Ag3PO3 (R3c)

This crystal was built from Ag3AsO3 (R3c; itself made from Ag3AsS3 by substitution) by replacing As by P.

The geometry is from PBEsol (VASP, 520 eV cutoff) under symmetry constraints. Single-point runs followed with the hybrid HSE06@PBE (GPAW) and mBJ (VASP). Values from the machine-learned potential MACE-MPA-0 follow a separate relaxation.

Computing times, on virtual CPUs of a shared server
Method | k-points | One run
PBEsol (VASP) | 5×5×5 | not given
mBJ (VASP) | 5×5×5 | not given
HSE06@PBE (GPAW) | 3×3×3 | 4.8 min on 6 CPUs
MACE-MPA-0 | n/a | under 1 s on 1 CPU
One run is the wall time to compute the 14-atom cell from scratch, at fixed geometry with those k-points, plus any analysis of its bands, orbitals and charges, which differs between methods.

The formation energy's elemental references include orthorhombic P. In PBEsol, the conduction edge lies off the points of symmetry and was only roughly located, which at times puts the electron mass 10% or more off. In PBEsol, the valence edge lies off the points of symmetry and was only roughly located, which at times puts the hole mass 10% or more off.

Property | Method and value
Band gap (eV) | PBEsol gives 1.24, HSE06@PBE gives 2.28, mBJ gives 2.51
Formation energy (eV/atom) | PBEsol gives −0.861, MACE-MPA-0 gives −0.919
Volume per atom (Å³) | PBEsol gives 13.21, MACE-MPA-0 gives 14.04
Bulk modulus (GPa) | MACE-MPA-0 gives 72
Harmonic-mean electron mass (m_e) | PBEsol gives 0.514
Harmonic-mean hole mass (m_e) | PBEsol gives 0.60

In PBEsol the gap is indirect; the valence edge is mainly O p and Ag d; the conduction edge is mainly Ag s and Ag d.

At 0 K, MACE-MPA-0 finds no imaginary vibration at the zone centre.

The crystal is trigonal (R3c). Its primitive cell in extended XYZ format, in Å:
14
Lattice="-3.9788 2.2972 3.3713 0 -4.5943 3.3713 3.9788 2.2972 3.3713" pbc="T T T"
O 0.128 1.455 4.581
O 1.196 -0.838 4.581
O -2.655 1.68 2.895
O -1.324 -0.617 4.581
O -0.128 -3.139 2.895
O 2.783 1.459 2.895
P 0 0 3.977
P 0 0 9.034
Ag 1.588 -0.096 6.843
Ag -3.102 0.97 5.157
Ag -0.877 -1.327 6.843
Ag 2.391 2.201 5.157
Ag -0.711 1.423 6.843
Ag 0.711 -3.171 5.157

Ag has 3 O at 2.35 to 2.45 Å; P has 3 O at 1.58 Å.